Relaxed structures: CuNi2O3

In CuNi2O3, every Cu atom was replaced by Mn, Fe or Co. Each began in the structure of CuNi2O3, and the atoms and the lattice relaxed within its symmetry.

CuNi2O3 (P-3m1), spin-polarized, unstable to distortion according to a learned potential, relaxed in PBE (VASP):
{"group": "P-3m1", "cell": {"a": 2.968, "c": 7.377}, "sites": [["Cu", "1b", 0, 0, 0.5], ["Ni", "2d", "1/3", "2/3", 0.1665], ["O", "1a", 0, 0, 0], ["O", "2d", "1/3", "2/3", 0.6821]]}

FeNi2O3 (P-3m1), spin-polarized, relaxed in PBE (VASP):
{"group": "P-3m1", "cell": {"a": 3.009, "c": 7.408}, "sites": [["Fe", "1b", 0, 0, 0.5], ["Ni", "2d", "1/3", "2/3", 0.1622], ["O", "1a", 0, 0, 0], ["O", "2d", "1/3", "2/3", 0.6672]]}

CoNi2O3 (P-3m1), spin-polarized, relaxed in PBE (VASP):
{"group": "P-3m1", "cell": {"a": 2.974, "c": 7.413}, "sites": [["Co", "1b", 0, 0, 0.5], ["Ni", "2d", "1/3", "2/3", 0.1649], ["O", "1a", 0, 0, 0], ["O", "2d", "1/3", "2/3", 0.67]]}

MnNi2O3 (P-3m1), held on the lattice of CuNi2O3, spin-polarized, relaxed in PBE (VASP):
{"group": "P-3m1", "cell": {"a": 2.968, "c": 7.377}, "sites": [["Mn", "1b", 0, 0, 0.5], ["Ni", "2d", "1/3", "2/3", 0.1599], ["O", "1a", 0, 0, 0], ["O", "2d", "1/3", "2/3", 0.662]]}
